Relaxed structures: MoReS2Se2

Sheets with different numbers of (100) layers were taken from layered MoReS2Se2, stacked as in the bulk. Indices refer to the conventional cell of the ordered crystal (Cm). On the hexagonal axes of the simpler crystal in which Mo and Re aren't told apart, (100) is of the type {0001}. Each sheet stands free in vacuum, and its atoms and in-plane lattice relaxed.

A sheet of MoReS2Se2 (Cm), 1 layer, relaxed in PBE+D3(BJ) (VASP):
6
Lattice="5.5826 0 0 0 3.153 0 0 0 16.4012" pbc="T T F"
Se 3.713 0 6.477
Se 0.948 1.576 6.63
Re 5.442 0 8.304
Mo 2.918 1.576 8.301
S 0.939 1.576 9.754
S 3.718 0 9.926

A sheet of MoReS2Se2 (Cm), 2 layers, relaxed in PBE+D3(BJ) (VASP):
12
Lattice="5.5686 0 0 0 3.1691 0 0 0 22.6143" pbc="T T F"
Se 3.704 0 6.473
Se 0.938 1.585 6.642
Re 5.416 0 8.303
Mo 2.914 1.585 8.3
S 0.928 1.585 9.751
S 3.699 0 9.921
Se 2.764 1.585 12.722
Se 0.001 0 12.825
Mo 1.942 0 14.521
Re 4.52 1.585 14.512
S 5.552 0 15.979
S 2.773 1.585 16.114
